Relaxed structures: CdSnGe2Te2

One point defect at a time was put into CdSnGe2Te2: Ge vacancy (next to 1 Cd and 3 Ge); Te vacancy (next to 3 Sn); Sn-on-Te antisite (next to 3 Cd). The perfect cell has 24 atoms. Its lattice was held, and the atoms relaxed.

CdSnGe2Te2 (R3m), relaxed in rev-vdW-DF2 (CP2K):
{"group": "R3m", "cell": {"a": 4.291, "c": 36.46}, "sites": [["Cd", "3a", 0, 0, 0.2471], ["Ge", "3a", 0, 0, 0.3209], ["Ge", "3a", 0, 0, 0.6747], ["Sn", "3a", 0, 0, 0.7515], ["Te", "3a", 0, 0, 0.1294], ["Te", "3a", 0, 0, 0.8764]]}

A neutral Ge vacancy (next to 1 Cd and 3 Ge) in CdSnGe2Te2 (R3m), 24-atom cell, relaxed in PBE+D3(BJ) (VASP):
{"group": "R3m", "cell": {"a": 8.38, "c": 35.637}, "sites": [["Cd", "3a", 0, 0, 0.7348], ["Cd", "9b", 0.0022, 0.5011, 0.7472], ["Ge", "3a", 0, 0, 0.3308], ["Ge", "9b", 0.0137, 0.5068, 0.6716], ["Ge", "9b", 0.044, 0.522, 0.3341], ["Sn", "3a", 0, 0, 0.2516], ["Sn", "9b", 0.0185, 0.5093, 0.2559], ["Te", "3a", 0, 0, 0.1237], ["Te", "3a", 0, 0, 0.8831], ["Te", "9b", 0.1677, 0.3354, 0.2062], ["Te", "9b", 0.1763, 0.3526, 0.4506]]}

A neutral Ge vacancy (next to 1 Cd and 3 Ge) in CdSnGe2Te2 (R3m), 24-atom cell, relaxed in rev-vdW-DF2 (CP2K):
{"group": "R3m", "cell": {"a": 8.581, "c": 36.46}, "sites": [["Cd", "3a", 0, 0, 0.7274], ["Cd", "9b", 0.0047, 0.5024, 0.7464], ["Ge", "3a", 0, 0, 0.3329], ["Ge", "9b", 0.0147, 0.5073, 0.6708], ["Ge", "9b", 0.0369, 0.5185, 0.3369], ["Sn", "3a", 0, 0, 0.253], ["Sn", "9b", 0.0187, 0.5094, 0.2581], ["Te", "3a", 0, 0, 0.1215], ["Te", "3a", 0, 0, 0.8865], ["Te", "9b", 0.1675, 0.3349, 0.2091], ["Te", "9b", 0.1802, 0.3604, 0.4454]]}

A neutral Te vacancy (next to 3 Sn) in CdSnGe2Te2 (R3m), 24-atom cell, relaxed in PBE+D3(BJ) (VASP):
{"group": "R3m", "cell": {"a": 8.38, "c": 35.637}, "sites": [["Cd", "3a", 0, 0, 0.7508], ["Cd", "9b", 0.1686, 0.3371, 0.086], ["Ge", "3a", 0, 0, 0.3265], ["Ge", "3a", 0, 0, 0.6756], ["Ge", "9b", 0.0056, 0.5028, 0.6784], ["Ge", "9b", 0.167, 0.334, 0.6546], ["Sn", "3a", 0, 0, 0.2507], ["Sn", "9b", 0.2002, 0.4004, 0.5786], ["Te", "3a", 0, 0, 0.1249], ["Te", "9b", 0.1684, 0.3368, 0.4604], ["Te", "9b", 0.1689, 0.3378, 0.2095]]}

A neutral Te vacancy (next to 3 Sn) in CdSnGe2Te2 (R3m), 24-atom cell, relaxed in rev-vdW-DF2 (CP2K):
{"group": "R3m", "cell": {"a": 8.581, "c": 36.46}, "sites": [["Cd", "3a", 0, 0, 0.7515], ["Cd", "9b", 0.1676, 0.3352, 0.0853], ["Ge", "3a", 0, 0, 0.3272], ["Ge", "3a", 0, 0, 0.6765], ["Ge", "9b", 0.0009, 0.5004, 0.3221], ["Ge", "9b", 0.0065, 0.5032, 0.6782], ["Sn", "3a", 0, 0, 0.2515], ["Sn", "9b", 0.1983, 0.3965, 0.5796], ["Te", "3a", 0, 0, 0.1226], ["Te", "9b", 0.1672, 0.3345, 0.4575], ["Te", "9b", 0.1682, 0.3365, 0.2112]]}

A neutral Sn-on-Te antisite (next to 3 Cd) in CdSnGe2Te2 (R3m), 24-atom cell, relaxed in PBE+D3(BJ) (VASP):
24
Lattice="-4.19 7.2574 0 -4.19 -7.2574 0 0 4.8382 11.8789" pbc="T T T"
Ge -2.064 1.187 0.108
Ge -4.101 -2.476 0.371
Ge -6.151 1.13 0.387
Ge -4.059 4.754 0.387
Sn -2.089 1.201 2.791
Sn -6.307 1.732 3.018
Sn -4.658 4.589 3.018
Sn -3.672 -2.723 3.168
Te -4.249 0.034 4.193
Te -2.158 3.656 4.193
Te -4.147 7.228 4.215
Te -7.341 4.233 6.16
Te -1.955 1.124 7.124
Te -6.094 1.001 7.153
Te -3.919 4.77 7.153
Sn -5.196 -1.844 7.759
Cd -4.135 7.221 8.668
Cd -5.925 3.415 8.818
Cd -3.848 0.42 9.007
Cd -2.293 3.115 9.007
Ge -4.177 7.245 11.285
Ge -6.2 3.574 11.442
Ge -4.056 -0.066 11.533
Ge -1.975 3.538 11.533

A neutral Sn-on-Te antisite (next to 3 Cd) in CdSnGe2Te2 (R3m), 24-atom cell, relaxed in rev-vdW-DF2 (CP2K):
24
Lattice="-4.2906 7.4316 0 -4.2906 -7.4316 0 0 4.9544 12.1534" pbc="T T T"
Ge -2.128 1.223 0.083
Ge -4.189 -2.541 0.312
Ge -6.287 1.136 0.392
Ge -4.132 4.869 0.392
Sn -2.184 1.256 2.828
Sn -6.528 1.788 3.053
Sn -4.817 4.751 3.053
Sn -3.944 -2.682 3.249
Te -4.395 0.125 4.285
Te -2.31 3.736 4.285
Te -4.309 7.437 4.283
Te -7.458 4.301 6.176
Te -6.213 0.969 7.411
Te -1.976 1.135 7.381
Te -3.95 4.888 7.411
Sn -5.132 -1.996 7.97
Cd -4.196 7.372 8.89
Cd -5.963 3.438 9.015
Cd -3.94 0.441 9.251
Cd -2.357 3.184 9.251
Ge -4.294 7.429 11.54
Ge -6.344 3.658 11.664
Ge -4.143 -0.088 11.805
Ge -2 3.624 11.805
